Relaxed structures: KBa4Sb3O

Biaxial strain was applied to KBa4Sb3O in the (010) plane. Positive strain is tensile. Indices refer to the conventional cell of the ordered crystal (Fmmm). On the tetragonal axes of the simpler crystal in which O and Sb aren't told apart, (010) is of the type {110}. The atoms and the rest of the lattice relaxed, so that the only stress is the imposed one.

KBa4Sb3O (I4/mcm), -0.75% biaxial strain in the (010) plane, relaxed in r2SCAN:
{"group": "Fmmm", "cell": {"a": 12.501, "b": 12.661, "c": 16.557}, "sites": [["Ba", "16m", 0, 0.1576, 0.3453], ["Ba", "16n", 0.1588, 0, 0.1545], ["K", "8e", 0.25, 0.25, 0], ["O", "8i", 0, 0, 0.2504], ["Sb", "8f", 0.25, 0.25, 0.25], ["Sb", "8g", 0.1158, 0, 0.5], ["Sb", "8h", 0, 0.1146, 0]]}

KBa4Sb3O (I4/mcm), -0.75% biaxial strain in the (010) plane, relaxed in PBE:
{"group": "Fmmm", "cell": {"a": 12.536, "b": 12.702, "c": 16.61}, "sites": [["Ba", "16m", 0, 0.1569, 0.3453], ["Ba", "16n", 0.1581, 0, 0.1543], ["K", "8e", 0.25, 0.25, 0], ["O", "8i", 0, 0, 0.2503], ["Sb", "8f", 0.25, 0.25, 0.25], ["Sb", "8g", 0.1164, 0, 0.5], ["Sb", "8h", 0, 0.1151, 0]]}

KBa4Sb3O (I4/mcm), -1.5% biaxial strain in the (010) plane, relaxed in r2SCAN:
{"group": "Fmmm", "cell": {"a": 12.406, "b": 12.73, "c": 16.432}, "sites": [["Ba", "16m", 0, 0.1576, 0.3452], ["Ba", "16n", 0.1598, 0, 0.1544], ["K", "8e", 0.25, 0.25, 0], ["O", "8i", 0, 0, 0.2509], ["Sb", "8f", 0.25, 0.25, 0.25], ["Sb", "8g", 0.1165, 0, 0.5], ["Sb", "8h", 0, 0.114, 0]]}

KBa4Sb3O (I4/mcm), -1.5% biaxial strain in the (010) plane, relaxed in PBE:
{"group": "Fmmm", "cell": {"a": 12.441, "b": 12.775, "c": 16.484}, "sites": [["Ba", "16m", 0, 0.1567, 0.1549], ["Ba", "16n", 0.1592, 0, 0.3459], ["K", "8e", 0.25, 0.25, 0], ["O", "8i", 0, 0, 0.2492], ["Sb", "8f", 0.25, 0.25, 0.25], ["Sb", "8g", 0.117, 0, 0], ["Sb", "8h", 0, 0.1145, 0.5]]}

KBa4Sb3O (I4/mcm), -2.25% biaxial strain in the (010) plane, relaxed in r2SCAN:
{"group": "Fmmm", "cell": {"a": 12.312, "b": 12.801, "c": 16.307}, "sites": [["Ba", "16m", 0, 0.1575, 0.1549], ["Ba", "16n", 0.1609, 0, 0.3456], ["K", "8e", 0.25, 0.25, 0], ["O", "8i", 0, 0, 0.2486], ["Sb", "8f", 0.25, 0.25, 0.25], ["Sb", "8g", 0.1171, 0, 0], ["Sb", "8h", 0, 0.1135, 0.5]]}

KBa4Sb3O (I4/mcm), -2.25% biaxial strain in the (010) plane, relaxed in PBE:
{"group": "Fmmm", "cell": {"a": 12.346, "b": 12.847, "c": 16.359}, "sites": [["Ba", "16m", 0, 0.1566, 0.345], ["Ba", "16n", 0.1603, 0, 0.154], ["K", "8e", 0.25, 0.25, 0], ["O", "8i", 0, 0, 0.2512], ["Sb", "8f", 0.25, 0.25, 0.25], ["Sb", "8g", 0.1177, 0, 0.5], ["Sb", "8h", 0, 0.1139, 0]]}

KBa4Sb3O (I4/mcm), -2.25% biaxial strain in the (010) plane, other dimensions held, relaxed in r2SCAN:
{"group": "Fmmm", "cell": {"a": 12.312, "b": 12.596, "c": 16.307}, "sites": [["Ba", "16m", 0, 0.1592, 0.1545], ["Ba", "16n", 0.161, 0, 0.3455], ["K", "8e", 0.25, 0.25, 0], ["O", "8i", 0, 0, 0.249], ["Sb", "8f", 0.25, 0.25, 0.25], ["Sb", "8g", 0.1169, 0, 0], ["Sb", "8h", 0, 0.1147, 0.5]]}

KBa4Sb3O (I4/mcm), -2.25% biaxial strain in the (010) plane, other dimensions held, relaxed in PBE:
{"group": "Fmmm", "cell": {"a": 12.346, "b": 12.637, "c": 16.359}, "sites": [["Ba", "16m", 0, 0.1584, 0.3455], ["Ba", "16n", 0.1604, 0, 0.1542], ["K", "8e", 0.25, 0.25, 0], ["O", "8i", 0, 0, 0.2509], ["Sb", "8f", 0.25, 0.25, 0.25], ["Sb", "8g", 0.1175, 0, 0.5], ["Sb", "8h", 0, 0.1153, 0]]}
